Relaxed structures: LaCo2P2

Films of LaCo2P2 with (101) faces were cut to different thicknesses. Each has the bulk's composition, and bare surfaces. Indices refer to the conventional cell of the ordered crystal (I4/mmm). The in-plane lattice was held at the bulk's, and all atoms relaxed.

The (101) surface of LaCo2P2 (I4/mmm), 3.5 Å film, spin-polarized, relaxed in PBEsol (GPAW):
5
Lattice="3.7363 0 0 -1.8682 5.8467 0 0 0 15.5009" pbc="T T F"
P 1.868 0.758 6.57
Co 0 1.696 6.989
La 1.868 4.657 7.75
Co 1.868 1.771 8.512
P 0 2.71 8.931

The (101) surface of LaCo2P2 (I4/mmm), 7.1 Å film, spin-polarized, relaxed in PBEsol (GPAW):
10
Lattice="3.7363 0 0 -1.8682 5.8467 0 0 0 19.0326" pbc="T T F"
P 1.868 1.595 6.524
Co 0 2.308 7.215
La 1.868 4.826 7.46
Co 1.868 1.621 8.764
P 0 2.645 9.32
P 0 5.479 9.713
Co 0 0.657 10.268
La 1.868 3.299 11.573
Co 0 5.816 11.817
P 0 0.682 12.508
